Computed properties of Zr2TaVGe2 (Immm)

Zr2TaVGe2 was modelled from Hf2TaVGe2 (Immm) by replacing Hf by Zr.

Method
r2SCAN: meta-GGA DFT (our DFT code), gave the structure
HSE06: hybrid DFT (our DFT code), relaxed for itself
PBEsol: plane-wave DFT (our DFT code), relaxed for itself
MACE-MPA-0: machine-learned potential, relaxed for itself

Computing times, on virtual CPUs of a shared AMD EPYC server
Method | k-points | One run
r2SCAN (our DFT code) | 10×10×10 | 91 s on 1 CPU
r2SCAN (GPAW) | 10×10×10 | not given
PBEsol (our DFT code) | 10×10×10 | 52 s on 1 CPU
HSE06 (our DFT code) | 8×8×8 | 44 s on 6 CPUs
MACE-MPA-0 | n/a | under 1 s on 1 CPU
One run is the wall time to compute the 6-atom cell from scratch, at fixed geometry with those k-points, plus any analysis of its bands, orbitals and charges, which differs between methods.

HSE06 tends to make a metal's bands too wide and its moments too large, so a GGA is often nearer to measurement. The density of states is a broadened average over interpolated bands, and can be 20% or more from the value at the Fermi level itself.

Structure
data_Zr2TaVGe2
_symmetry_space_group_name_H-M 'Immm'
_symmetry_Int_Tables_number 71
_cell_length_a 3.69
_cell_length_b 3.898
_cell_length_c 14.753
_cell_angle_alpha 90
_cell_angle_beta 90
_cell_angle_gamma 90
loop_
_atom_site_label
_atom_site_fract_x
_atom_site_fract_y
_atom_site_fract_z
V1 0 0.5 0
Ge1 0 0 0.3696
Zr1 0 0 0.1768
Ta1 0.5 0 0

Properties
Property | r2SCAN | HSE06 | PBEsol | MACE-MPA-0
Formation energy (eV/atom) | −0.746 | −0.806 | −0.734 | −0.646
Volume per atom (Å³) | 17.68 | 17.57 | 17.24 | 17.89
Bulk modulus (GPa) | n/a | n/a | n/a | 142
Density of states at E_F (states/eV per atom) | 0.46 | 0.34 | 0.51 | n/a
Highest phonon at Γ (cm⁻¹) | n/a | n/a | 301 | 272

It has no band gap in r2SCAN, and the states at the Fermi level are mainly Zr d and V d. It has none in HSE06 either.

Stability
At 0 K, PBEsol finds no imaginary vibration at the zone centre.